Relaxed structures: TiNiCuAl

In TiNiCuAl, a fraction x of the Ti atoms was replaced by Nb. Every composition used one cell of 12 atoms with 3 of these sites, and the atoms and the lattice relaxed.

TiNiCuAl (Imm2), relaxed in r2SCAN (our DFT code):
{"group": "Imm2", "cell": {"a": 4.179, "b": 4.179, "c": 5.906}, "sites": [["Al", "2a", 0, 0, 0.5], ["Cu", "2b", 0, 0.5, 0.7501], ["Ni", "2b", 0, 0.5, 0.2498], ["Ti", "2a", 0, 0, 0]]}

TiNiCuAl (Imm2), relaxed in PBEsol (our DFT code):
{"group": "Imm2", "cell": {"a": 4.164, "b": 4.164, "c": 5.885}, "sites": [["Al", "2a", 0, 0, 0.5], ["Cu", "2b", 0, 0.5, 0.2499], ["Ni", "2b", 0, 0.5, 0.7501], ["Ti", "2a", 0, 0, 0]]}

TiNiCuAl (Imm2), relaxed in BEEF-vdW (VASP):
{"group": "Imm2", "cell": {"a": 4.226, "b": 4.226, "c": 5.973}, "sites": [["Al", "2a", 0, 0, 0.5], ["Cu", "2b", 0, 0.5, 0.2499], ["Ni", "2b", 0, 0.5, 0.7501], ["Ti", "2a", 0, 0, 0]]}

TiNiCuAl (Imm2), relaxed in r2SCAN+rVV10 (our DFT code):
{"group": "Imm2", "cell": {"a": 4.168, "b": 4.168, "c": 5.891}, "sites": [["Al", "2a", 0, 0, 0.5], ["Cu", "2b", 0, 0.5, 0.2499], ["Ni", "2b", 0, 0.5, 0.7501], ["Ti", "2a", 0, 0, 0]]}

TiNiCuAl (Imm2), relaxed in HSE06 (our DFT code):
{"group": "Imm2", "cell": {"a": 4.183, "b": 4.184, "c": 5.921}, "sites": [["Al", "2a", 0, 0, 0.4999], ["Cu", "2b", 0, 0.5, 0.2498], ["Ni", "2b", 0, 0.5, 0.7503], ["Ti", "2a", 0, 0, 0]]}

TiNiCuAl (Imm2), relaxed in vdW-DF-cx (SIESTA):
{"group": "Imm2", "cell": {"a": 4.17, "b": 4.17, "c": 5.897}, "sites": [["Al", "2a", 0, 0, 0.5], ["Cu", "2b", 0, 0.5, 0.2496], ["Ni", "2b", 0, 0.5, 0.7504], ["Ti", "2a", 0, 0, 0]]}

Ti2NbNi3Cu3Al3 (Imm2), relaxed in PBEsol (our DFT code):
{"group": "Imm2", "cell": {"a": 4.174, "b": 12.531, "c": 5.943}, "sites": [["Al", "2a", 0, 0, 0.4983], ["Al", "4d", 0, 0.3344, 0.5011], ["Cu", "2b", 0, 0.5, 0.2362], ["Cu", "4d", 0, 0.1707, 0.2565], ["Nb", "2a", 0, 0, 0.0012], ["Ni", "2b", 0, 0.5, 0.7538], ["Ni", "4d", 0, 0.167, 0.7482], ["Ti", "4d", 0, 0.3322, 0.9994]]}

Ti2NbNi3Cu3Al3 (Imm2), relaxed in BEEF-vdW (VASP):
{"group": "Imm2", "cell": {"a": 4.236, "b": 12.714, "c": 6.028}, "sites": [["Al", "2a", 0, 0, 0.5016], ["Al", "4d", 0, 0.3346, 0.4989], ["Cu", "2b", 0, 0.5, 0.763], ["Cu", "4d", 0, 0.1705, 0.7438], ["Nb", "2a", 0, 0, 0.9989], ["Ni", "2b", 0, 0.5, 0.2462], ["Ni", "4d", 0, 0.1672, 0.2519], ["Ti", "4d", 0, 0.3322, 0.0006]]}

Ti2NbNi3Cu3Al3 (Imm2), relaxed in r2SCAN+rVV10 (our DFT code):
{"group": "Imm2", "cell": {"a": 4.18, "b": 12.548, "c": 5.947}, "sites": [["Al", "2a", 0, 0, 0.4984], ["Al", "4d", 0, 0.3341, 0.5011], ["Cu", "2b", 0, 0.5, 0.2366], ["Cu", "4d", 0, 0.1707, 0.2563], ["Nb", "2a", 0, 0, 0.0012], ["Ni", "2b", 0, 0.5, 0.7533], ["Ni", "4d", 0, 0.1669, 0.7485], ["Ti", "4d", 0, 0.3324, 0.9994]]}

Ti2NbNi3Cu3Al3 (Imm2), relaxed in HSE06 (our DFT code):
{"group": "Imm2", "cell": {"a": 4.195, "b": 12.589, "c": 5.971}, "sites": [["Al", "2a", 0, 0, 0.4982], ["Al", "4d", 0, 0.3343, 0.5012], ["Cu", "2b", 0, 0.5, 0.2374], ["Cu", "4d", 0, 0.1704, 0.2559], ["Nb", "2a", 0, 0, 0.001], ["Ni", "2b", 0, 0.5, 0.7526], ["Ni", "4d", 0, 0.1668, 0.7488], ["Ti", "4d", 0, 0.3323, 0.9995]]}

Ti2NbNi3Cu3Al3 (Imm2), relaxed in vdW-DF-cx (SIESTA):
{"group": "Imm2", "cell": {"a": 4.184, "b": 12.557, "c": 5.951}, "sites": [["Al", "2a", 0, 0, 0.5017], ["Al", "4d", 0, 0.334, 0.4988], ["Cu", "2b", 0, 0.5, 0.7627], ["Cu", "4d", 0, 0.1704, 0.7443], ["Nb", "2a", 0, 0, 0.9988], ["Ni", "2b", 0, 0.5, 0.2469], ["Ni", "4d", 0, 0.1667, 0.2512], ["Ti", "4d", 0, 0.3324, 0.0007]]}

TiNb2Ni3Cu3Al3 (Imm2), relaxed in PBEsol (our DFT code):
{"group": "Imm2", "cell": {"a": 4.197, "b": 12.614, "c": 5.963}, "sites": [["Al", "2a", 0, 0, 0.4986], ["Al", "4d", 0, 0.3318, 0.5005], ["Cu", "2b", 0, 0.5, 0.7363], ["Cu", "4d", 0, 0.1617, 0.7577], ["Nb", "4d", 0, 0.3343, 0.9989], ["Ni", "2b", 0, 0.5, 0.2549], ["Ni", "4d", 0, 0.1646, 0.2469], ["Ti", "2a", 0, 0, 0.0021]]}

TiNb2Ni3Cu3Al3 (Imm2), relaxed in BEEF-vdW (VASP):
{"group": "Imm2", "cell": {"a": 4.26, "b": 12.798, "c": 6.045}, "sites": [["Al", "2b", 0, 0.5, 0.5013], ["Al", "4d", 0, 0.1683, 0.4995], ["Cu", "2a", 0, 0, 0.2631], ["Cu", "4d", 0, 0.3379, 0.2428], ["Nb", "4d", 0, 0.1656, 0.001], ["Ni", "2a", 0, 0, 0.7454], ["Ni", "4d", 0, 0.3353, 0.7528], ["Ti", "2b", 0, 0.5, 0.9981]]}

TiNb2Ni3Cu3Al3 (Imm2), relaxed in r2SCAN+rVV10 (our DFT code):
{"group": "Imm2", "cell": {"a": 4.204, "b": 12.636, "c": 5.966}, "sites": [["Al", "2b", 0, 0.5, 0.5014], ["Al", "4d", 0, 0.1676, 0.4995], ["Cu", "2a", 0, 0, 0.2627], ["Cu", "4d", 0, 0.3385, 0.2427], ["Nb", "4d", 0, 0.1661, 0.0011], ["Ni", "2a", 0, 0, 0.7464], ["Ni", "4d", 0, 0.3354, 0.7525], ["Ti", "2b", 0, 0.5, 0.9978]]}

TiNb2Ni3Cu3Al3 (Imm2), relaxed in HSE06 (our DFT code):
{"group": "Imm2", "cell": {"a": 4.225, "b": 12.699, "c": 5.963}, "sites": [["Al", "2b", 0, 0.5, 0.5015], ["Al", "4d", 0, 0.1676, 0.4994], ["Cu", "2a", 0, 0, 0.2608], ["Cu", "4d", 0, 0.3382, 0.2438], ["Nb", "4d", 0, 0.1662, 0.0011], ["Ni", "2a", 0, 0, 0.7483], ["Ni", "4d", 0, 0.3356, 0.7514], ["Ti", "2b", 0, 0.5, 0.9979]]}

NbNiCuAl (I-4m2), relaxed in r2SCAN (our DFT code):
{"group": "I-4m2", "cell": {"a": 4.24, "c": 6.018}, "sites": [["Al", "2a", 0, 0, 0], ["Cu", "2c", 0, 0.5, 0.25], ["Nb", "2b", 0, 0, 0.5], ["Ni", "2d", 0, 0.5, 0.75]]}

NbNiCuAl (I-4m2), relaxed in PBEsol (our DFT code):
{"group": "I-4m2", "cell": {"a": 4.223, "c": 5.996}, "sites": [["Al", "2a", 0, 0, 0], ["Cu", "2c", 0, 0.5, 0.25], ["Nb", "2b", 0, 0, 0.5], ["Ni", "2d", 0, 0.5, 0.75]]}

NbNiCuAl (I-4m2), relaxed in BEEF-vdW (VASP):
{"group": "I-4m2", "cell": {"a": 4.283, "c": 6.082}, "sites": [["Al", "2a", 0, 0, 0], ["Cu", "2c", 0, 0.5, 0.25], ["Nb", "2b", 0, 0, 0.5], ["Ni", "2d", 0, 0.5, 0.75]]}

NbNiCuAl (I-4m2), relaxed in r2SCAN+rVV10 (our DFT code):
{"group": "I-4m2", "cell": {"a": 4.23, "c": 6.002}, "sites": [["Al", "2a", 0, 0, 0], ["Cu", "2c", 0, 0.5, 0.25], ["Nb", "2b", 0, 0, 0.5], ["Ni", "2d", 0, 0.5, 0.75]]}
